Relaxed structures: K3AgO2

In K3AgO2, every Ag atom was replaced by Li, Cu or Au. Each began in the structure of K3AgO2, and the atoms and the lattice relaxed within its symmetry.

K3AgO2 (Ibam), relaxed in HSE06 (our DFT code):
{"group": "Ibam", "cell": {"a": 6.069, "b": 11.973, "c": 6.885}, "sites": [["Ag", "4d", 0, 0.5, 0], ["K", "4a", 0, 0, 0.25], ["K", "8g", 0, 0.2642, 0.25], ["O", "8j", 0.2428, 0.3766, 0]]}

K3AgO2 (Ibam), relaxed in r2SCAN+D3(BJ) (our DFT code):
{"group": "Ibam", "cell": {"a": 5.989, "b": 11.816, "c": 6.725}, "sites": [["Ag", "4d", 0, 0.5, 0], ["K", "4a", 0, 0, 0.25], ["K", "8g", 0, 0.2608, 0.25], ["O", "8j", 0.2463, 0.3754, 0]]}

K3AgO2 (Ibam), relaxed in LDA (SIESTA):
{"group": "Ibam", "cell": {"a": 5.891, "b": 11.646, "c": 6.549}, "sites": [["Ag", "4d", 0, 0.5, 0], ["K", "4a", 0, 0, 0.25], ["K", "8g", 0, 0.2595, 0.25], ["O", "8j", 0.2479, 0.3748, 0]]}

K3LiO2 (Ibam), unstable to distortion according to a learned potential, relaxed in PBEsol (our DFT code):
{"group": "Ibam", "cell": {"a": 5.955, "b": 11.703, "c": 6.664}, "sites": [["K", "4a", 0, 0, 0.25], ["K", "8g", 0, 0.2634, 0.25], ["Li", "4d", 0, 0.5, 0], ["O", "8j", 0.2204, 0.3867, 0]]}

K3LiO2 (Ibam), unstable to distortion according to a learned potential, relaxed in r2SCAN (our DFT code):
{"group": "Ibam", "cell": {"a": 5.974, "b": 11.731, "c": 6.705}, "sites": [["K", "4a", 0, 0, 0.25], ["K", "8g", 0, 0.2617, 0.25], ["Li", "4d", 0, 0.5, 0], ["O", "8j", 0.2193, 0.387, 0]]}

K3LiO2 (Ibam), unstable to distortion according to a learned potential, relaxed in r2SCAN+D3(BJ) (our DFT code):
{"group": "Ibam", "cell": {"a": 5.93, "b": 11.647, "c": 6.627}, "sites": [["K", "4a", 0, 0, 0.25], ["K", "8g", 0, 0.2602, 0.25], ["Li", "4d", 0, 0.5, 0], ["O", "8j", 0.2201, 0.3867, 0]]}

K3CuO2 (Ibam), unstable to distortion according to a learned potential, relaxed in PBEsol (our DFT code):
{"group": "Ibam", "cell": {"a": 5.89, "b": 11.429, "c": 6.983}, "sites": [["Cu", "4d", 0, 0.5, 0], ["K", "4a", 0, 0, 0.25], ["K", "8g", 0, 0.2713, 0.25], ["O", "8j", 0.2226, 0.3878, 0]]}

K3CuO2 (Ibam), unstable to distortion according to a learned potential, relaxed in r2SCAN (our DFT code):
{"group": "Ibam", "cell": {"a": 5.905, "b": 11.451, "c": 7.016}, "sites": [["Cu", "4d", 0, 0.5, 0], ["K", "4a", 0, 0, 0.25], ["K", "8g", 0, 0.2688, 0.25], ["O", "8j", 0.2223, 0.3874, 0]]}

K3CuO2 (Ibam), unstable to distortion according to a learned potential, relaxed in r2SCAN+D3(BJ) (our DFT code):
{"group": "Ibam", "cell": {"a": 5.856, "b": 11.363, "c": 6.919}, "sites": [["Cu", "4d", 0, 0.5, 0], ["K", "4a", 0, 0, 0.25], ["K", "8g", 0, 0.2662, 0.25], ["O", "8j", 0.2239, 0.3865, 0]]}

K3AuO2 (Ibam), unstable to distortion according to a learned potential, relaxed in PBEsol (our DFT code):
{"group": "Ibam", "cell": {"a": 5.95, "b": 11.681, "c": 6.951}, "sites": [["Au", "4d", 0, 0.5, 0], ["K", "4a", 0, 0, 0.25], ["K", "8g", 0, 0.2671, 0.25], ["O", "8j", 0.2441, 0.3768, 0]]}

K3AuO2 (Ibam), unstable to distortion according to a learned potential, relaxed in r2SCAN (our DFT code):
{"group": "Ibam", "cell": {"a": 5.968, "b": 11.719, "c": 7.004}, "sites": [["Au", "4d", 0, 0.5, 0], ["K", "4a", 0, 0, 0.25], ["K", "8g", 0, 0.2659, 0.25], ["O", "8j", 0.2447, 0.3765, 0]]}

K3AuO2 (Ibam), unstable to distortion according to a learned potential, relaxed in r2SCAN+D3(BJ) (our DFT code):
{"group": "Ibam", "cell": {"a": 5.922, "b": 11.635, "c": 6.917}, "sites": [["Au", "4d", 0, 0.5, 0], ["K", "4a", 0, 0, 0.25], ["K", "8g", 0, 0.2642, 0.25], ["O", "8j", 0.2463, 0.3758, 0]]}

K3AuO2 (Ibam), unstable to distortion according to a learned potential, relaxed in LDA (SIESTA):
{"group": "Ibam", "cell": {"a": 5.836, "b": 11.513, "c": 6.699}, "sites": [["Au", "4d", 0, 0.5, 0], ["K", "4a", 0, 0, 0.25], ["K", "8g", 0, 0.2619, 0.25], ["O", "8j", 0.2486, 0.3747, 0]]}

K3AuO2 (Ibam), held on the lattice of K3AgO2, relaxed in HSE06 (our DFT code):
{"group": "Ibam", "cell": {"a": 6.069, "b": 11.974, "c": 6.886}, "sites": [["Au", "4d", 0, 0.5, 0], ["K", "4a", 0, 0, 0.25], ["K", "8g", 0, 0.2674, 0.25], ["O", "8j", 0.2392, 0.3786, 0]]}

K3AuO2 (Ibam), held on the lattice of K3AgO2, relaxed in PBEsol (our DFT code):
{"group": "Ibam", "cell": {"a": 6.001, "b": 11.828, "c": 6.785}, "sites": [["Au", "4d", 0, 0.5, 0], ["K", "4a", 0, 0, 0.25], ["K", "8g", 0, 0.2661, 0.25], ["O", "8j", 0.2421, 0.3776, 0]]}

K3AuO2 (Ibam), held on the lattice of K3AgO2, relaxed in r2SCAN (our DFT code):
{"group": "Ibam", "cell": {"a": 6.033, "b": 11.895, "c": 6.808}, "sites": [["Au", "4d", 0, 0.5, 0], ["K", "4a", 0, 0, 0.25], ["K", "8g", 0, 0.2647, 0.25], ["O", "8j", 0.2423, 0.3774, 0]]}

K3AuO2 (Ibam), held on the lattice of K3AgO2, relaxed in r2SCAN+D3(BJ) (our DFT code):
{"group": "Ibam", "cell": {"a": 5.99, "b": 11.816, "c": 6.726}, "sites": [["Au", "4d", 0, 0.5, 0], ["K", "4a", 0, 0, 0.25], ["K", "8g", 0, 0.263, 0.25], ["O", "8j", 0.2437, 0.3768, 0]]}
